Ca2ZnCoSi4O12 (C2)

Ca2ZnCoSi4O12 was modelled from CaCoSi2O6 (C2/c) by replacing 50% of the Co by Zn in an ordered pattern.

Method
Quantum ESPRESSO relaxed the cell in PBEsol, with GBRV 1.5 ultrasoft PBEsol pseudopotentials, cutoffs of 45 Ry for the orbitals and 360 Ry for the density, and Gaussian smearing of 0.02 eV. That geometry also served for the hybrid HSEsol (VASP).

Computing times, on virtual CPUs of a shared server
Method | k-points | One run
PBEsol (Quantum ESPRESSO) | 3×3×4 | 4.3 min on 8 CPUs
HSEsol (VASP) | 2×2×3 | not given
One run is the wall time to compute the 20-atom cell from scratch, at fixed geometry with those k-points, plus any analysis of its bands, orbitals and charges, which differs between methods.

The spins were started parallel, and another order may lie lower.

Structure
The crystal is monoclinic (C2). Its primitive cell in extended XYZ format, in Å:
20
Lattice="4.902 -4.4339 0.0203 4.902 4.4339 0.0203 -1.408 0 5.0602" pbc="T T T"
O 2.057 -0.175 5.045
O 5.635 -0.175 2.586
O 6.345 0.183 0.054
O 2.755 0.183 2.516
O 3.085 -2.231 1.668
O 6.015 -2.231 0.902
O 5.306 2.239 3.45
O 2.386 2.239 4.18
O 0.223 0.774 3.287
O 7.469 0.774 4.344
O 0.94 -0.792 0.753
O 8.16 -0.792 1.818
Si 2.491 -0.828 1.183
Si 6.609 -0.828 1.388
Si 1.782 0.83 3.712
Si 5.91 0.83 3.919
Ca 3.846 -1.776 3.815
Ca 4.55 1.806 1.285
Zn 4.55 -3.619 1.285
Co 3.846 3.59 3.815

Properties
Property | Method and value
Band gap (eV) | PBEsol gives 0.11, HSEsol gives 4.29
Formation energy (eV/atom) | PBEsol gives −2.612
Spin moment per atom (μB) | PBEsol gives 0.15, HSEsol gives 0.15
Volume per atom (Å³) | PBEsol gives 11.01

The PBEsol gap is so narrow that the bands may be crossed or inverted. In GPAW, PBEsol gives a band gap of 0.34 eV. Local-orbital LDA in the program CP2K has no result, as it didn't converge within the allowed steps.

Stability
At 0 K, the machine-learned potential PET-OMat-S finds no imaginary vibration in a supercell of 40 atoms. Its PBEsol energy of mixing from CaCoSi2O6 and CaZnSi2O6 in the C2/c structure is +6 meV/atom.